Computed properties of GaAl4PSb4 (Imm2)

The starting structure is that of GaAl4Sb5 (Imm2), with 1/5 of the Sb replaced by P in one ordered arrangement.

How was it computed?
The geometry is from HSE06 (our DFT code, 420 eV cutoff) under symmetry constraints. Single-point runs followed with r2SCAN+SOC (our DFT code). Values from r2SCAN (our DFT code) follow a separate relaxation.

Computing times, on virtual CPUs of a shared AMD EPYC server
Method | k-points | One run
HSE06 (our DFT code) | 6×6×6 | 60 s on 8 CPUs
HSE06 (VASP) | 4×4×4 | not given
r2SCAN (our DFT code) | 6×6×6 | 1.9 min on 1 CPU
r2SCAN+SOC (our DFT code) | 6×6×6 | 1.9 min on 2 CPUs
TASK (VASP) | 6×6×6 | not given
HISS (our DFT code) | 4×4×4 | 1.8 min on 2 CPUs
One run is the wall time to compute the 10-atom cell from scratch, at fixed geometry with those k-points, plus any analysis of its bands, orbitals and charges, which differs between methods. Semilocal runs correct the energies, forces and stresses of HSE06 (VASP) and HISS (our DFT code) for a coarse k-mesh, and a single run's time leaves them out.

The formation energy's elemental references include orthorhombic P.

Where are the atoms?
The crystal is orthorhombic (Imm2). Its primitive cell in extended XYZ format, in Å:
10
Lattice="-4.2644 0 0 0 0 -6.0072 2.1322 -10.6648 -3.0036" pbc="T T T"
Al 0 -8.762 -6.074
Al -2.132 -6.391 -3.053
Al 0 -4.274 -6.057
Al -2.132 -1.903 -3.07
P -2.132 0 -4.505
Ga 0 0 -5.799
Sb -2.132 -8.625 -4.498
Sb 0 -6.5 -7.505
Sb -2.132 -4.165 -4.501
Sb 0 -2.04 -1.494

Ga has 2 P at 2.49 and 2 Sb at 2.66 Å.

What does the calculation predict?
Property | Method and value
Band gap (eV) | HSE06 gives 1.13, r2SCAN gives 0.78, r2SCAN+SOC gives 0.68
Formation energy (eV/atom) | HSE06 gives −0.317, r2SCAN gives −0.303
Volume per atom (Å³) | HSE06 gives 27.32, r2SCAN gives 27.39
Harmonic-mean electron mass (m_e) | r2SCAN gives 0.166, r2SCAN+SOC gives 0.163

In HSE06 the gap is nearly direct; the valence edge is mainly Sb p. PBEsol in our DFT code disagrees on the formation energy, giving −0.163 eV/atom. LDA in the program VASP disagrees on the band gap, giving 0.39 eV.

What is known of its stability?
At 0 K, PBEsol in our DFT code finds no imaginary vibration at the zone centre.